Relaxed structures: Lu4ZrAg5

Shear strain was applied to Lu4ZrAg5 between [001] and [110]. The strain is the decrease of the right angle between them, in hundredths of a radian. Only the atoms relaxed in the strained cells.

Lu4ZrAg5 (P4/mmm), relaxed in HISS:
{"group": "P4/mmm", "cell": {"a": 3.539, "c": 17.865}, "sites": [["Ag", "1d", 0.5, 0.5, 0.5], ["Ag", "2h", 0.5, 0.5, 0.0935], ["Ag", "2h", 0.5, 0.5, 0.298], ["Lu", "2g", 0, 0, 0.1966], ["Lu", "2g", 0, 0, 0.3985], ["Zr", "1a", 0, 0, 0]]}

Lu4ZrAg5 (P4/mmm), +1.8% shear strain between [001] and [110], relaxed in r2SCAN:
{"group": "C2/m", "cell": {"a": 4.959, "b": 4.959, "c": 17.653, "beta": 91.03}, "sites": [["Ag", "2d", 0, 0.5, 0.5], ["Ag", "4i", 0.0009, 0.5, 0.7015], ["Ag", "4i", 0.0012, 0.5, 0.9042], ["Lu", "4i", 0.0003, 0, 0.6012], ["Lu", "4i", 0.0015, 0, 0.8022], ["Zr", "2a", 0, 0, 0]]}

Lu4ZrAg5 (P4/mmm), +1.8% shear strain between [001] and [110], relaxed in PBEsol:
{"group": "C2/m", "cell": {"a": 4.914, "b": 4.914, "c": 17.459, "beta": 91.03}, "sites": [["Ag", "2d", 0, 0.5, 0.5], ["Ag", "4i", 0.0007, 0.5, 0.9048], ["Ag", "4i", 0.0007, 0.5, 0.7019], ["Lu", "4i", 0.0002, 0, 0.6014], ["Lu", "4i", 0.0012, 0, 0.8029], ["Zr", "2a", 0, 0, 0]]}

Lu4ZrAg5 (P4/mmm), +1.8% shear strain between [001] and [110], relaxed in HSE06:
{"group": "C2/m", "cell": {"a": 5.004, "b": 5.004, "c": 17.845, "beta": 91.03}, "sites": [["Ag", "2d", 0, 0.5, 0.5], ["Ag", "4i", 0.0008, 0.5, 0.9066], ["Ag", "4i", 0.0009, 0.5, 0.702], ["Lu", "4i", 0.0002, 0, 0.6016], ["Lu", "4i", 0.0013, 0, 0.8032], ["Zr", "2a", 0, 0, 0]]}

Lu4ZrAg5 (P4/mmm), +3.6% shear strain between [001] and [110], relaxed in r2SCAN:
{"group": "C2/m", "cell": {"a": 4.96, "b": 4.959, "c": 17.655, "beta": 92.06}, "sites": [["Ag", "2d", 0, 0.5, 0.5], ["Ag", "4i", 0.0019, 0.5, 0.7015], ["Ag", "4i", 0.0024, 0.5, 0.9041], ["Lu", "4i", 0.0006, 0, 0.6012], ["Lu", "4i", 0.0031, 0, 0.8022], ["Zr", "2a", 0, 0, 0]]}

Lu4ZrAg5 (P4/mmm), +3.6% shear strain between [001] and [110], relaxed in PBEsol:
{"group": "C2/m", "cell": {"a": 4.915, "b": 4.914, "c": 17.461, "beta": 92.06}, "sites": [["Ag", "2d", 0, 0.5, 0.5], ["Ag", "4i", 0.0013, 0.5, 0.9047], ["Ag", "4i", 0.0015, 0.5, 0.7019], ["Lu", "4i", 0.0004, 0, 0.6014], ["Lu", "4i", 0.0024, 0, 0.8029], ["Zr", "2a", 0, 0, 0]]}

Lu4ZrAg5 (P4/mmm), +3.6% shear strain between [001] and [110], relaxed in HSE06:
{"group": "C2/m", "cell": {"a": 5.005, "b": 5.004, "c": 17.847, "beta": 92.06}, "sites": [["Ag", "2d", 0, 0.5, 0.5], ["Ag", "4i", 0.0017, 0.5, 0.9066], ["Ag", "4i", 0.0019, 0.5, 0.702], ["Lu", "4i", 0.0005, 0, 0.6016], ["Lu", "4i", 0.0027, 0, 0.8032], ["Zr", "2a", 0, 0, 0]]}

Lu4ZrAg5 (P4/mmm), +5.4% shear strain between [001] and [110], relaxed in r2SCAN:
{"group": "C2/m", "cell": {"a": 4.961, "b": 4.959, "c": 17.659, "beta": 93.09}, "sites": [["Ag", "2d", 0, 0.5, 0.5], ["Ag", "4i", 0.0029, 0.5, 0.7015], ["Ag", "4i", 0.0037, 0.5, 0.9039], ["Lu", "4i", 0.0009, 0, 0.6012], ["Lu", "4i", 0.0046, 0, 0.8023], ["Zr", "2a", 0, 0, 0]]}

Lu4ZrAg5 (P4/mmm), +5.4% shear strain between [001] and [110], relaxed in PBEsol:
{"group": "C2/m", "cell": {"a": 4.916, "b": 4.914, "c": 17.464, "beta": 93.09}, "sites": [["Ag", "2d", 0, 0.5, 0.5], ["Ag", "4i", 0.0019, 0.5, 0.9046], ["Ag", "4i", 0.0023, 0.5, 0.7019], ["Lu", "4i", 0.0007, 0, 0.6014], ["Lu", "4i", 0.0036, 0, 0.8029], ["Zr", "2a", 0, 0, 0]]}

Lu4ZrAg5 (P4/mmm), +5.4% shear strain between [001] and [110], relaxed in HSE06:
{"group": "C2/m", "cell": {"a": 5.006, "b": 5.004, "c": 17.85, "beta": 93.09}, "sites": [["Ag", "2d", 0, 0.5, 0.5], ["Ag", "4i", 0.0026, 0.5, 0.9066], ["Ag", "4i", 0.0029, 0.5, 0.702], ["Lu", "4i", 0.0008, 0, 0.6016], ["Lu", "4i", 0.0042, 0, 0.8033], ["Zr", "2a", 0, 0, 0]]}

Lu4ZrAg5 (P4/mmm), +5.4% shear strain between [001] and [110], relaxed in HISS:
{"group": "C2/m", "cell": {"a": 5.006, "b": 5.004, "c": 17.879, "beta": 93.09}, "sites": [["Ag", "2d", 0, 0.5, 0.5], ["Ag", "4i", 0.0027, 0.5, 0.9064], ["Ag", "4i", 0.0027, 0.5, 0.702], ["Lu", "4i", 0.001, 0, 0.6015], ["Lu", "4i", 0.0037, 0, 0.8035], ["Zr", "2a", 0, 0, 0]]}
